Relaxed structures: FeS

Sheets with different numbers of (001) layers were taken from layered FeS, stacked as in the bulk. Each sheet stands free in vacuum, and its atoms and in-plane lattice relaxed.

A sheet of FeS (P4/nmm), 2 layers, relaxed in PBE+D3(BJ) (VASP) (doubtful):
8
Lattice="3.5618 0 0 0 3.5618 0 0 0 20.2799" pbc="T T F"
S 0 1.781 6.435
Fe 0 0 7.662
Fe 1.781 1.781 7.662
S 1.781 0 8.884
S 0 1.781 11.396
Fe 0 0 12.618
Fe 1.781 1.781 12.618
S 1.781 0 13.845

A sheet of FeS (P4/nmm), 4 layers, relaxed in PBE+D3(BJ) (VASP) (doubtful):
16
Lattice="3.5632 0 0 0 3.5632 0 0 0 29.9826" pbc="T T F"
S 0 1.782 6.411
Fe 0 0 7.637
Fe 1.782 1.782 7.637
S 1.782 0 8.857
S 0 1.782 11.326
Fe 0 0 12.545
Fe 1.782 1.782 12.545
S 1.782 0 13.764
S 0 1.782 16.219
Fe 0 0 17.438
Fe 1.782 1.782 17.438
S 1.782 0 18.656
S 0 1.782 21.126
Fe 0 0 22.345
Fe 1.782 1.782 22.345
S 1.782 0 23.571
